Relaxed structures: Li3P

Films of Li3P with (11-20) faces were cut to different thicknesses. Each has the bulk's composition, and bare surfaces. The in-plane lattice was held at the bulk's, and all atoms relaxed.

Li3P (P63/mmc), relaxed in PBE (GPAW):
{"group": "P6_3/mmc", "cell": {"a": 4.246, "c": 7.583}, "sites": [["Li", "2b", 0, 0, 0.25], ["Li", "4f", "1/3", "2/3", 0.584], ["P", "2c", "1/3", "2/3", 0.25]]}

The (11-20) surface of Li3P (P63/mmc), 4.2 Å film, relaxed in PBE (GPAW):
16
Lattice="7.5835 0 0 0 7.354 0 0 0 15.1148" pbc="T T F"
Li 5.688 3.281 6.282
Li 1.896 4.073 6.282
Li 0.576 1.128 6.671
Li 3.216 1.128 6.671
Li 4.368 6.226 6.671
Li 7.008 6.226 6.671
P 5.688 1.002 6.886
P 1.896 6.352 6.886
P 1.896 2.675 8.229
P 5.688 4.679 8.229
Li 4.368 2.549 8.444
Li 7.008 2.549 8.444
Li 0.576 4.805 8.444
Li 3.216 4.805 8.444
Li 1.896 0.396 8.833
Li 5.688 6.958 8.833

The (11-20) surface of Li3P (P63/mmc), 6.3 Å film, relaxed in PBE (GPAW):
24
Lattice="7.5835 0 0 0 7.354 0 0 0 17.2296" pbc="T T F"
Li 0.543 1.106 6.539
Li 3.249 1.106 6.539
P 5.688 1.06 6.519
Li 5.688 3.398 6.517
Li 1.896 3.956 6.517
Li 4.334 6.248 6.539
Li 7.041 6.248 6.539
P 1.896 6.294 6.519
Li 1.896 0.091 8.615
Li 4.435 2.335 8.615
Li 6.94 2.335 8.615
P 1.896 2.573 8.615
P 5.688 4.781 8.615
Li 0.644 5.019 8.615
Li 3.148 5.019 8.615
Li 5.688 7.263 8.615
Li 0.543 1.106 10.691
Li 3.249 1.106 10.691
P 5.688 1.06 10.711
Li 5.688 3.398 10.712
Li 1.896 3.956 10.712
Li 4.334 6.248 10.691
Li 7.041 6.248 10.691
P 1.896 6.294 10.711

The (11-20) surface of Li3P (P63/mmc), 8.5 Å film, relaxed in PBE (GPAW):
32
Lattice="7.5835 0 0 0 7.354 0 0 0 19.3445" pbc="T T F"
Li 5.688 3.402 6.379
Li 1.896 3.952 6.379
Li 0.573 1.096 6.615
Li 3.219 1.096 6.615
P 5.688 1.076 6.641
P 1.896 6.278 6.641
Li 4.364 6.258 6.615
Li 7.011 6.258 6.615
P 1.896 2.537 8.408
P 5.688 4.817 8.408
Li 4.416 2.42 8.535
Li 6.959 2.42 8.535
Li 0.624 4.934 8.535
Li 3.167 4.934 8.535
Li 1.896 0.06 8.755
Li 5.688 7.294 8.755
Li 5.688 3.617 10.59
Li 1.896 3.737 10.59
Li 0.624 1.257 10.81
Li 3.167 1.257 10.81
Li 4.416 6.097 10.81
Li 6.959 6.097 10.81
P 5.688 1.14 10.936
P 1.896 6.214 10.936
P 1.896 2.601 12.703
Li 4.364 2.581 12.729
Li 7.011 2.581 12.729
Li 0.573 4.773 12.729
Li 3.219 4.773 12.729
P 5.688 4.753 12.703
Li 1.896 0.275 12.965
Li 5.688 7.079 12.965

The (11-20) surface of Li3P (P63/mmc), 10.6 Å film, relaxed in PBE (GPAW):
40
Lattice="7.5835 0 0 0 7.354 0 0 0 21.4593" pbc="T T F"
Li 5.688 3.421 6.439
Li 1.896 3.933 6.439
Li 0.559 1.101 6.586
Li 3.233 1.101 6.586
P 5.688 1.088 6.568
P 1.896 6.266 6.568
Li 4.35 6.253 6.586
Li 7.025 6.253 6.586
P 1.896 2.522 8.499
P 5.688 4.832 8.499
Li 4.442 2.404 8.586
Li 6.934 2.404 8.586
Li 0.65 4.95 8.586
Li 3.142 4.95 8.586
Li 1.896 0.052 8.657
Li 5.688 7.302 8.657
Li 0.609 1.227 10.73
Li 3.183 1.227 10.73
P 5.688 1.198 10.73
Li 1.896 3.704 10.73
Li 5.688 3.65 10.73
Li 4.401 6.127 10.73
Li 6.975 6.127 10.73
P 1.896 6.156 10.73
Li 1.896 0.052 12.803
Li 5.688 7.302 12.803
Li 4.442 2.404 12.873
Li 6.934 2.404 12.873
Li 0.65 4.95 12.873
Li 3.142 4.95 12.873
P 1.896 2.522 12.96
P 5.688 4.832 12.96
Li 0.559 1.101 14.873
Li 3.233 1.101 14.873
P 5.688 1.088 14.891
P 1.896 6.266 14.891
Li 4.35 6.253 14.873
Li 7.025 6.253 14.873
Li 5.688 3.421 15.02
Li 1.896 3.933 15.02
